Relaxed structures: Cd5HgS3Te3

The amount of Bi in Cd5HgS3Te3 was varied, by putting it in place of one Te atom (site 2 of 3) in cells of 36 and 24 atoms. In each cell the atoms and the lattice relaxed.

Cd5HgS3Te3 (P3m1), relaxed in PBE (VASP):
{"group": "P3m1", "cell": {"a": 4.442, "c": 21.876}, "sites": [["Cd", "1a", 0, 0, 0.4927], ["Cd", "1a", 0, 0, 0.8251], ["Cd", "1c", "2/3", "1/3", 0.0083], ["Cd", "1c", "2/3", "1/3", 0.3432], ["Cd", "1c", "2/3", "1/3", 0.6758], ["Hg", "1a", 0, 0, 0.1598], ["S", "1c", "2/3", "1/3", 0.1254], ["S", "1c", "2/3", "1/3", 0.4604], ["S", "1c", "2/3", "1/3", 0.7929], ["Te", "1a", 0, 0, 0.291], ["Te", "1a", 0, 0, 0.6236], ["Te", "1a", 0, 0, 0.956]]}

Bi substituting for Te (site 2 of 3) in Cd5HgS3Te3 (P3m1), 11.1% Bi, spin-polarized, relaxed in r2SCAN (VASP):
{"group": "P31m", "cell": {"a": 7.596, "c": 21.877}, "sites": [["Bi", "1a", 0, 0, 0.3822], ["Cd", "1a", 0, 0, 0.1736], ["Cd", "1a", 0, 0, 0.513], ["Cd", "2b", "1/3", "2/3", 0.1715], ["Cd", "2b", "1/3", "2/3", 0.5093], ["Cd", "3c", 0, 0.329, 0.3206], ["Cd", "3c", 0, 0.3316, 0.9901], ["Cd", "3c", 0, 0.3368, 0.6585], ["Hg", "1a", 0, 0, 0.8386], ["Hg", "2b", "1/3", "2/3", 0.8419], ["S", "3c", 0, 0.3321, 0.8743], ["S", "3c", 0, 0.3352, 0.205], ["S", "3c", 0, 0.3375, 0.542], ["Te", "1a", 0, 0, 0.0441], ["Te", "1a", 0, 0, 0.7086], ["Te", "2b", "1/3", "2/3", 0.0424], ["Te", "2b", "1/3", "2/3", 0.3767], ["Te", "2b", "1/3", "2/3", 0.7116]]}

Bi substituting for Te (site 2 of 3) in Cd5HgS3Te3 (P3m1), 11.1% Bi, spin-polarized, relaxed in PBE (VASP):
{"group": "P31m", "cell": {"a": 7.668, "c": 22.09}, "sites": [["Bi", "1a", 0, 0, 0.3813], ["Cd", "1a", 0, 0, 0.1737], ["Cd", "1a", 0, 0, 0.5119], ["Cd", "2b", "1/3", "2/3", 0.1715], ["Cd", "2b", "1/3", "2/3", 0.5093], ["Cd", "3c", 0, 0.3303, 0.3206], ["Cd", "3c", 0, 0.3317, 0.9904], ["Cd", "3c", 0, 0.3363, 0.6584], ["Hg", "1a", 0, 0, 0.8388], ["Hg", "2b", "1/3", "2/3", 0.8414], ["S", "3c", 0, 0.3323, 0.8748], ["S", "3c", 0, 0.3354, 0.2051], ["S", "3c", 0, 0.3374, 0.5422], ["Te", "1a", 0, 0, 0.0441], ["Te", "1a", 0, 0, 0.7088], ["Te", "2b", "1/3", "2/3", 0.0424], ["Te", "2b", "1/3", "2/3", 0.3768], ["Te", "2b", "1/3", "2/3", 0.7113]]}

Bi substituting for Te (site 2 of 3) in Cd5HgS3Te3 (P3m1), 16.7% Bi, relaxed in r2SCAN (VASP):
24
Lattice="4.3742 0 0 -2.1871 3.7881 0 0 0 43.9754" pbc="T T T"
Cd 2.187 1.263 0.11
S 2.187 1.263 2.645
Hg 0 0 3.402
Te 0 0 6.235
Cd 2.187 1.263 7.389
S 2.187 1.263 9.93
Cd 0 0 10.658
Bi 0 0 13.593
Cd 2.187 1.263 15.079
S 2.187 1.263 17.601
Cd 0 0 18.337
Te 0 0 21.157
Cd 2.187 1.263 22.322
S 2.187 1.263 24.853
Hg 0 0 25.617
Te 0 0 28.447
Cd 2.187 1.263 29.6
S 2.187 1.263 32.139
Cd 0 0 32.851
Te 0 0 35.685
Cd 2.187 1.263 36.842
S 2.187 1.263 39.38
Cd 0 0 40.09
Te 0 0 42.924

Bi substituting for Te (site 2 of 3) in Cd5HgS3Te3 (P3m1), 16.7% Bi, relaxed in PBE (VASP):
24
Lattice="4.4171 0 0 -2.2085 3.8253 0 0 0 44.3957" pbc="T T T"
Cd 2.209 1.275 0.1
S 2.209 1.275 2.656
Hg 0 0 3.431
Te 0 0 6.293
Cd 2.209 1.275 7.453
S 2.209 1.275 10.016
Cd 0 0 10.753
Bi 0 0 13.722
Cd 2.209 1.275 15.237
S 2.209 1.275 17.78
Cd 0 0 18.526
Te 0 0 21.371
Cd 2.209 1.275 22.536
S 2.209 1.275 25.088
Hg 0 0 25.87
Te 0 0 28.728
Cd 2.209 1.275 29.885
S 2.209 1.275 32.445
Cd 0 0 33.17
Te 0 0 36.029
Cd 2.209 1.275 37.188
S 2.209 1.275 39.747
Cd 0 0 40.471
Te 0 0 43.33
